Relaxed structures: Si2GeO6

Hydrostatic pressure was applied to Si2GeO6. The atoms and the lattice relaxed at each pressure.

Si2GeO6 (C222), at 2.5 GPa, relaxed in PBEsol (VASP) (doubtful):
{"group": "C222", "cell": {"a": 5.111, "b": 8.948, "c": 5.649}, "sites": [["Ge", "2b", 0, 0.5, 0], ["O", "4h", 0, 0.2166, 0.5], ["O", "8l", 0.2109, 0.3968, 0.1733], ["Si", "4k", 0.25, 0.25, 0.3357]]}

Si2GeO6 (C222), at 7.5 GPa, relaxed in PBEsol (VASP) (doubtful):
{"group": "C222", "cell": {"a": 5.052, "b": 8.708, "c": 5.637}, "sites": [["Ge", "2c", 0, 0.5, 0.5], ["O", "4g", 0, 0.2154, 0], ["O", "8l", 0.2186, 0.4004, 0.6743], ["Si", "4k", 0.25, 0.25, 0.836]]}
